Cubic TiIrPdCu from first principles

The starting structure is a calculated one from the Alexandria database (agm001292052).

Our DFT code relaxed the cell in r2SCAN, with our DFT code's soft PAW datasets, plane waves to 500 eV, Gaussian smearing of 0.1 eV. A copy was also relaxed with the hybrid HSE06 (our DFT code), PBEsol (our DFT code) and r2SCAN+SOC (our DFT code).

Computing times, on virtual CPUs of a shared AMD EPYC server
Method | k-points | One run
r2SCAN (our DFT code) | 11×11×11 | 31 s on 1 CPU
r2SCAN (GPAW) | 11×11×11 | not given
PBEsol (our DFT code) | 11×11×11 | 21 s on 1 CPU
r2SCAN+SOC (our DFT code) | 11×11×11 | 68 s on 1 CPU
rMS-RPBEl (VASP) | 11×11×11 | not given
HSE12s (our DFT code) | 9×9×9 | 38 s on 4 CPUs
HSE06 (our DFT code) | 9×9×9 | 36 s on 4 CPUs
RPA@r2SCAN (VASP) | n/a | not given
One run is the wall time to compute the 4-atom cell from scratch, at fixed geometry with those k-points, plus any analysis of its bands, orbitals and charges, which differs between methods. The RPA's time for a cell covers about twenty starts of its program, on the primitive cell and several k-meshes, which count as one run.

The Fermi velocity is from interpolated bands, which at times puts it 10 to 20% too low. HSE06 tends to make a metal's bands too wide and its moments too large, so a GGA is often nearer to measurement. The density of states is a broadened average over interpolated bands, and can be 20% or more from the value at the Fermi level itself.

The crystal is cubic (F-43m). Its primitive cell in extended XYZ format, in Å:
4
Lattice="0 3.0335 3.0335 3.0335 0 3.0335 3.0335 3.0335 0" pbc="T T T"
Ti 0 0 0
Cu 3.034 3.034 3.034
Pd 1.517 1.517 1.517
Ir 4.55 4.55 4.55

At 0 K, PBEsol finds almost no stiffness against one strain, though HSE06 finds no imaginary vibration at the zone centre. The RPA's numerical error is about 5 meV per atom in a crystal with a clear gap and 15 in one without, or at times three times that, so it doesn't resolve smaller differences. In RPA@r2SCAN (VASP), at the r2SCAN geometry, this crystal's formation energy from the elements is −0.515 eV/atom.

Property | r2SCAN | HSE06 | PBEsol | r2SCAN+SOC
Formation energy (eV/atom) | −0.533 | −0.603 | −0.484 | −0.525
Volume per atom (Å³) | 13.96 | 13.93 | 13.73 | 13.96
Density of states at E_F (states/eV per atom) | 0.30 | 0.24 | 0.32 | 0.31
Highest phonon at Γ (cm⁻¹) | n/a | 237 | 237 | n/a
Mean Fermi velocity (10⁵ m/s) | 4.2 | 4.7 | 3.9 | 3.8

It has no band gap in r2SCAN. It has none in HSE12s or HSE06 either. Local-orbital vdW-DF2 in the program SIESTA disagrees on the volume per atom, giving 15.47 Å³.